Relaxed structures: Ca2Pb

One point defect at a time was put into Ca2Pb: Ca vacancy (13-fold site); Ca vacancy (4-fold site); Cu interstitial. The perfect cell has 24 atoms. Its lattice was held, and the atoms relaxed.

Ca2Pb (Pnma), relaxed in PBEsol:
{"group": "Pnma", "cell": {"a": 7.361, "b": 5.258, "c": 9.536}, "sites": [["Ca", "4c", 0.0155, 0.25, 0.2082], ["Ca", "4c", 0.1883, 0.25, 0.5755], ["Pb", "4c", 0.2398, 0.25, 0.9032]]}

A neutral Ca vacancy (13-fold site) in Ca2Pb (Pnma), 24-atom cell, relaxed in PBEsol:
23
Lattice="-7.3607 5.2578 0 7.3607 5.2578 0 0 -5.2578 -9.5361" pbc="T T T"
Ca 5.047 1.314 -8.972
Ca -2.212 1.314 -8.841
Pb -5.524 1.314 -8.62
Pb 1.742 1.314 -8.527
Ca -0.081 -1.447 -7.405
Ca -0.081 4.076 -7.405
Ca 3.566 -1.152 -6.831
Ca 3.566 3.781 -6.831
Pb -2.057 1.314 -5.803
Pb 5.58 1.314 -5.643
Ca 1.108 1.314 -5.489
Ca -5.364 1.314 -5.326
Ca -1.766 3.732 -3.928
Pb 1.727 3.86 -3.866
Pb -5.633 4.026 -3.866
Ca 5.595 4.155 -3.928
Ca 3.72 1.314 -2.846
Ca 0.133 6.572 -2.21
Ca 0.147 1.314 -1.978
Ca -4.932 3.805 -0.814
Pb 5.785 3.893 -0.841
Pb -1.575 3.994 -0.841
Ca 2.429 4.081 -0.814

A neutral Ca vacancy (4-fold site) in Ca2Pb (Pnma), 24-atom cell, relaxed in PBEsol:
23
Lattice="-7.3607 5.2578 0 7.3607 5.2578 0 0 -5.2578 -9.5361" pbc="T T T"
Ca 5.273 1.314 -8.78
Pb -5.785 1.314 -8.613
Pb 2.027 1.314 -8.625
Ca -0.183 -0.944 -7.621
Ca -0.183 3.573 -7.621
Ca -3.748 -0.975 -6.939
Ca -3.748 3.604 -6.939
Pb 5.205 1.314 -5.667
Pb -1.708 1.314 -5.632
Ca 1.777 1.314 -5.489
Ca 1.075 6.572 -5.476
Ca 5.93 3.897 -4.043
Ca -1.43 3.989 -4.043
Pb -5.407 3.92 -3.858
Pb 1.953 3.967 -3.858
Ca -3.581 1.314 -2.766
Ca -3.489 6.572 -2.458
Ca 0.091 1.314 -2.137
Ca 0.022 6.572 -1.739
Pb 5.544 3.918 -0.917
Pb -1.817 3.968 -0.917
Ca 2.252 3.933 -0.736
Ca -5.109 3.954 -0.736

A neutral Cu interstitial in Ca2Pb (Pnma), 24-atom cell, relaxed in PBEsol:
25
Lattice="-7.3607 5.2578 0 7.3607 5.2578 0 0 -5.2578 -9.5361" pbc="T T T"
Ca 5.314 1.232 -8.766
Ca -2.208 1.317 -8.781
Pb -5.52 1.295 -8.609
Pb 1.889 1.304 -8.636
Ca 0.005 -1.351 -7.542
Ca 0.002 3.923 -7.438
Ca 3.715 3.813 -7.097
Ca -3.703 3.967 -6.85
Pb 5.576 1.374 -5.653
Pb -1.867 1.151 -5.587
Ca -5.69 1.241 -5.452
Ca 1.526 1.283 -5.505
Cu 3.833 4.517 -4.431
Ca -0.843 -1.385 -4.007
Ca -1.673 3.946 -4.011
Pb -5.091 3.944 -3.898
Pb 1.481 3.852 -3.722
Ca 3.882 1.523 -2.795
Ca -3.468 1.316 -2.515
Ca 0.159 1.409 -1.992
Ca 0.139 6.399 -1.945
Pb 5.708 3.912 -0.949
Pb -1.791 3.911 -0.83
Ca -5.154 3.971 -0.799
Ca 2.418 3.916 -0.68
